Orthorhombic Hf3ZrGa2 from first principles

Hf3ZrGa2 was derived from Zr2Ga (I4/mcm) by replacing 75% of the Zr by Hf in an ordered pattern.

The geometry is from r2SCAN (VASP, 450 eV cutoff) under symmetry constraints. Values from PBEsol (Quantum ESPRESSO) and the machine-learned potential PET-OMAD-S follow a separate relaxation.

Computing times, on virtual CPUs of a shared server
Method | k-points | One run
r2SCAN (VASP) | 9×9×9 | not given
r2SCAN (GPAW) | 9×9×9 | 7.8 min on 8 CPUs
PBEsol (Quantum ESPRESSO) | 9×9×9 | not given
PET-OMAD-S | n/a | under 1 s on 1 CPU
One run is the wall time to compute the 6-atom cell from scratch, at fixed geometry with those k-points, plus any analysis of its bands, orbitals and charges, which differs between methods.

The density of states is a broadened average over interpolated bands, and can be 20% or more from the value at the Fermi level itself.

data_Hf3ZrGa2
_symmetry_space_group_name_H-M 'Fmm2'
_symmetry_Int_Tables_number 42
_cell_length_a 5.29
_cell_length_b 9.483
_cell_length_c 9.42
_cell_angle_alpha 90
_cell_angle_beta 90
_cell_angle_gamma 90
loop_
_atom_site_label
_atom_site_fract_x
_atom_site_fract_y
_atom_site_fract_z
Ga1 0.25 0.25 0.25
Hf1 0 0.1546 0.4996
Hf2 0 0 0.8473
Zr1 0 0 0.1535

Property | r2SCAN | PBEsol | PET-OMAD-S
Formation energy (eV/atom) | −0.483 | −0.457 | −0.460
Volume per atom (Å³) | 19.69 | 19.26 | 19.27
Bulk modulus (GPa) | n/a | n/a | 109
Density of states within 0.4 eV of E_F (states/eV per atom) | 0.86 | 0.93 | n/a

It has no band gap in r2SCAN.

At 0 K, PET-OMAD-S finds no imaginary vibration in a supercell of 48 atoms. Its r2SCAN energy of mixing from Zr2Ga and Hf2Ga in the I4/mcm structure is +3 meV/atom.